Orthorhombic V3Fe2Ir from first principles

The starting structure is that of NbIr (Pmma), with the Ir on one of its sites replaced by Fe, and Nb replaced by V.

Method
VASP relaxed the atoms and the lattice in PBE, with PBE PAW potentials (V_pv, Fe_pv, Ir), a 520 eV cutoff, Gaussian smearing of 0.1 eV and 2×9×6 k-points along the computed cell's own vectors. The spins are collinear and spin–orbit coupling is left out, so no moment has an orbital part. An atom's moment is the part within a sphere round it, so the atoms' moments needn't add up to the cell's.

Computing times, on virtual CPUs of a shared server
Method | k-points | Work | Runs | Total CPU time
PBE (VASP) | 2×9×6 | 1 cell of 12 atoms, relaxed | 7 | 6 h
A total includes any relaxation, mostly from another method's geometry, and further runs for band edges, spin states, other properties or references, whose cells and meshes can differ.

The PBE formation energy is against the pure elements, each relaxed by the same method, and has no fitted corrections. In a test on known compounds, such values lay typically 0.05 eV per atom from measured enthalpies, and over 0.18 in one case of ten. It doesn't show whether the crystal is stable against other compounds.

Structure
The crystal is orthorhombic, Pmma (No. 51), with a = 12.400 Å, b = 2.812 Å, c = 4.305 Å. These and the sites are of the conventional cell, and the computed one has 12 atoms.

Element | Site | Position | Spin moment in PBE (μB)
V | 2e | 1/4, 0, 0.1877 | 0.00
V | 4i | 0.0668, 0, 0.6939 | 0.00
Fe | 4j | 0.0940, 1/2, 0.1772 | 0.00
Ir | 2f | 1/4, 1/2, 0.6845 | 0.00

Results
Net spin moment of the 12-atom cell: PBE gives 0.00 μB
Formation energy: PBE gives −0.233 eV/atom
Volume: PBE gives 12.51 Å³ per atom

In PBE the state given has no atom with a moment of 0.1 μB or more, and no gap or one of under 0.1 eV. Its spins started with sizes of 2.5 μB on V and 3 μB on Fe. The crystal was first relaxed from a start with parallel spins, and two other patterns of signs were then tried at that geometry. Both ended with much the same moments as the first. An order that wasn't tried may lie lower. The relaxation kept the symmetry of the atoms and their starting spins. Any distortions of under 0.02 Å were then averaged out.